Relaxed structures: RbK2Cl3

Films of RbK2Cl3 with (010) faces were cut to different thicknesses. Each has the bulk's composition, and bare surfaces. The in-plane lattice was held at the bulk's, and all atoms relaxed.

RbK2Cl3 (Immm), relaxed in PBEsol (GPAW):
{"group": "Immm", "cell": {"a": 4.465, "b": 6.343, "c": 13.426}, "sites": [["Cl", "2d", 0, 0.5, 0], ["Cl", "4j", 0, 0.5, 0.3259], ["K", "4i", 0, 0, 0.334], ["Rb", "2a", 0, 0, 0]]}

The (010) surface of RbK2Cl3 (Immm), 6.4 Å film, relaxed in r2SCAN (VASP):
12
Lattice="13.585 0 0 0 4.5151 0 0 0 16.1832" pbc="T T F"
Rb 6.792 2.258 6.366
Cl 4.413 0 6.47
Cl 9.172 0 6.47
Cl 0 0 6.571
K 2.219 2.258 6.602
K 11.366 2.258 6.602
K 4.574 0 9.581
K 9.011 0 9.581
Cl 6.792 2.258 9.613
Cl 2.379 2.258 9.713
Cl 11.206 2.258 9.713
Rb 0 0 9.818

The (010) surface of RbK2Cl3 (Immm), 6.4 Å film, relaxed in PBEsol (GPAW):
12
Lattice="13.4253 0 0 0 4.4651 0 0 0 16.1832" pbc="T T F"
Rb 6.713 2.233 6.385
Cl 4.365 0 6.474
Cl 9.06 0 6.474
Cl 0 0 6.59
K 2.195 2.233 6.625
K 11.231 2.233 6.625
K 4.518 0 9.558
K 8.907 0 9.558
Cl 6.713 2.233 9.593
Cl 2.348 2.233 9.709
Cl 11.078 2.233 9.709
Rb 0 0 9.798

The (010) surface of RbK2Cl3 (Immm), 9.5 Å film, relaxed in r2SCAN (VASP):
18
Lattice="13.585 0 0 0 4.5151 0 0 0 19.3663" pbc="T T F"
Cl 0 0 6.435
Rb 6.792 2.258 6.431
Cl 4.418 0 6.517
Cl 9.167 0 6.517
K 2.231 2.258 6.546
K 11.354 2.258 6.546
Rb 0 0 9.683
K 4.55 0 9.683
K 9.034 0 9.683
Cl 2.356 2.258 9.683
Cl 6.792 2.258 9.683
Cl 11.229 2.258 9.683
Cl 4.418 0 12.85
Cl 9.167 0 12.85
K 2.231 2.258 12.821
K 11.354 2.258 12.821
Cl 0 0 12.932
Rb 6.792 2.258 12.935

The (010) surface of RbK2Cl3 (Immm), 9.5 Å film, relaxed in PBEsol (GPAW):
18
Lattice="13.4253 0 0 0 4.4651 0 0 0 19.3663" pbc="T T F"
Cl 0 0 6.463
Cl 4.371 0 6.541
Cl 9.054 0 6.541
Rb 6.713 2.233 6.47
K 2.207 2.233 6.578
K 11.218 2.233 6.578
Rb 0 0 9.683
K 4.496 0 9.683
K 8.93 0 9.683
Cl 2.326 2.233 9.683
Cl 6.713 2.233 9.683
Cl 11.099 2.233 9.683
Cl 4.371 0 12.825
Cl 9.054 0 12.825
K 2.207 2.233 12.789
K 11.218 2.233 12.789
Cl 0 0 12.903
Rb 6.713 2.233 12.896

The (010) surface of RbK2Cl3 (Immm), 12.7 Å film, relaxed in r2SCAN (VASP):
24
Lattice="13.585 0 0 0 4.5151 0 0 0 22.5495" pbc="T T F"
Cl 0 0 6.45
Rb 6.792 2.258 6.374
Cl 4.413 0 6.493
Cl 9.172 0 6.493
K 2.227 2.258 6.557
K 11.358 2.258 6.557
Cl 6.792 2.258 9.604
Rb 0 0 9.7
K 4.546 0 9.651
K 9.039 0 9.651
Cl 2.36 2.258 9.701
Cl 11.225 2.258 9.701
Cl 4.433 0 12.848
Cl 9.152 0 12.848
Rb 6.792 2.258 12.85
Cl 0 0 12.945
K 2.246 2.258 12.899
K 11.339 2.258 12.899
K 4.565 0 15.993
K 9.02 0 15.993
Cl 2.38 2.258 16.056
Cl 6.792 2.258 16.1
Cl 11.205 2.258 16.056
Rb 0 0 16.175

The (010) surface of RbK2Cl3 (Immm), 12.7 Å film, relaxed in PBEsol (GPAW):
24
Lattice="13.4253 0 0 0 4.4651 0 0 0 22.5495" pbc="T T F"
Rb 6.713 2.233 6.426
Cl 0 0 6.497
Cl 4.366 0 6.53
Cl 9.059 0 6.53
K 2.204 2.233 6.605
K 11.222 2.233 6.605
Cl 6.713 2.233 9.622
Rb 0 0 9.713
K 4.492 0 9.664
K 8.934 0 9.664
Cl 2.329 2.233 9.717
Cl 11.096 2.233 9.717
Cl 4.384 0 12.832
Cl 9.042 0 12.832
Rb 6.713 2.233 12.836
Cl 0 0 12.928
K 2.221 2.233 12.886
K 11.204 2.233 12.886
K 4.509 0 15.945
K 8.916 0 15.945
Cl 2.347 2.233 16.019
Cl 11.079 2.233 16.019
Rb 0 0 16.124
Cl 6.713 2.233 16.052
